Relaxed structures: NaLiMn4S8

Hydrostatic pressure was applied to NaLiMn4S8. The atoms and the lattice relaxed at each pressure.

NaLiMn4S8 (F-43m), at 5 GPa, spin-polarized, relaxed in PBEsol (VASP):
{"group": "F-43m", "cell": {"a": 9.708}, "sites": [["Li", "4a", 0, 0, 0], ["Mn", "16e", 0.1261, 0.1261, 0.6261], ["Na", "4c", 0.25, 0.25, 0.25], ["S", "16e", 0.1072, 0.1072, 0.3928], ["S", "16e", 0.1362, 0.1362, 0.8638]]}

NaLiMn4S8 (F-43m), at 10 GPa, spin-polarized, relaxed in PBEsol (VASP):
{"group": "F-43m", "cell": {"a": 9.557}, "sites": [["Li", "4a", 0, 0, 0], ["Mn", "16e", 0.1264, 0.1264, 0.6264], ["Na", "4c", 0.25, 0.25, 0.25], ["S", "16e", 0.108, 0.108, 0.392], ["S", "16e", 0.1346, 0.1346, 0.8654]]}

NaLiMn4S8 (F-43m), at 15 GPa, spin-polarized, relaxed in PBEsol (VASP):
{"group": "F-43m", "cell": {"a": 9.431}, "sites": [["Li", "4a", 0, 0, 0], ["Mn", "16e", 0.1268, 0.1268, 0.6268], ["Na", "4c", 0.25, 0.25, 0.25], ["S", "16e", 0.1086, 0.1086, 0.3914], ["S", "16e", 0.1333, 0.1333, 0.8667]]}
